Relaxed structures: SnTiO3

Hydrostatic pressure was applied to SnTiO3. The atoms and the lattice relaxed at each pressure.

SnTiO3 (Amm2), unstable to distortion according to a learned potential, relaxed in PBEsol (GPAW):
{"group": "Amm2", "cell": {"a": 3.836, "b": 5.601, "c": 5.782}, "sites": [["O", "2a", 0, 0, 0.5638], ["O", "4e", 0.5, 0.2403, 0.803], ["Sn", "2a", 0, 0, 0.9432], ["Ti", "2b", 0.5, 0, 0.494]]}

SnTiO3 (Amm2), unstable to distortion according to a learned potential, relaxed in PBE (SIESTA):
{"group": "Amm2", "cell": {"a": 3.869, "b": 5.698, "c": 5.941}, "sites": [["O", "2a", 0, 0, 0.5624], ["O", "4e", 0.5, 0.2454, 0.8035], ["Sn", "2a", 0, 0, 0.9468], ["Ti", "2b", 0.5, 0, 0.4907]]}

SnTiO3 (Amm2), at 2.5 GPa, relaxed in PBEsol (GPAW) (doubtful):
{"group": "Amm2", "cell": {"a": 3.83, "b": 5.563, "c": 5.701}, "sites": [["O", "2a", 0, 0, 0.5622], ["O", "4e", 0.5, 0.2389, 0.8008], ["Sn", "2a", 0, 0, 0.9477], ["Ti", "2b", 0.5, 0, 0.4954]]}

SnTiO3 (Amm2), at 2.5 GPa, relaxed in r2SCAN (VASP):
{"group": "Amm2", "cell": {"a": 3.827, "b": 5.599, "c": 5.769}, "sites": [["O", "2a", 0, 0, 0.5643], ["O", "4e", 0.5, 0.2387, 0.8038], ["Sn", "2a", 0, 0, 0.9414], ["Ti", "2b", 0.5, 0, 0.4936]]}

SnTiO3 (Amm2), at 2.5 GPa, relaxed in PBE (SIESTA):
{"group": "Amm2", "cell": {"a": 3.872, "b": 5.643, "c": 5.819}, "sites": [["O", "2a", 0, 0, 0.5597], ["O", "4e", 0.5, 0.2435, 0.8001], ["Sn", "2a", 0, 0, 0.9538], ["Ti", "2b", 0.5, 0, 0.4933]]}

SnTiO3 (Amm2), at 5 GPa, relaxed in PBEsol (GPAW) (doubtful):
{"group": "Amm2", "cell": {"a": 3.821, "b": 5.534, "c": 5.639}, "sites": [["O", "2a", 0, 0, 0.561], ["O", "4e", 0.5, 0.2379, 0.7992], ["Sn", "2a", 0, 0, 0.9514], ["Ti", "2b", 0.5, 0, 0.4963]]}

SnTiO3 (Amm2), at 5 GPa, relaxed in r2SCAN (VASP):
{"group": "Amm2", "cell": {"a": 3.821, "b": 5.567, "c": 5.699}, "sites": [["O", "2a", 0, 0, 0.563], ["O", "4e", 0.5, 0.2374, 0.8021], ["Sn", "2a", 0, 0, 0.9451], ["Ti", "2b", 0.5, 0, 0.4947]]}

SnTiO3 (Amm2), at 5 GPa, relaxed in PBE (SIESTA):
{"group": "Amm2", "cell": {"a": 3.868, "b": 5.599, "c": 5.732}, "sites": [["O", "2a", 0, 0, 0.5575], ["O", "4e", 0.5, 0.2422, 0.7975], ["Sn", "2a", 0, 0, 0.959], ["Ti", "2b", 0.5, 0, 0.4954]]}

SnTiO3 (Amm2), at 10 GPa, relaxed in PBEsol (GPAW) (doubtful):
{"group": "Amm2", "cell": {"a": 3.798, "b": 5.488, "c": 5.545}, "sites": [["O", "2a", 0, 0, 0.5594], ["O", "4e", 0.5, 0.2362, 0.7967], ["Sn", "2a", 0, 0, 0.9571], ["Ti", "2b", 0.5, 0, 0.4971]]}

SnTiO3 (Amm2), at 10 GPa, relaxed in r2SCAN (VASP):
{"group": "Amm2", "cell": {"a": 3.802, "b": 5.517, "c": 5.594}, "sites": [["O", "2a", 0, 0, 0.561], ["O", "4e", 0.5, 0.2356, 0.7996], ["Sn", "2a", 0, 0, 0.9508], ["Ti", "2b", 0.5, 0, 0.496]]}

SnTiO3 (Amm2), at 10 GPa, relaxed in PBE (SIESTA):
{"group": "Amm2", "cell": {"a": 3.85, "b": 5.538, "c": 5.619}, "sites": [["O", "2a", 0, 0, 0.5546], ["O", "4e", 0.5, 0.2407, 0.794], ["Sn", "2a", 0, 0, 0.9665], ["Ti", "2b", 0.5, 0, 0.4978]]}
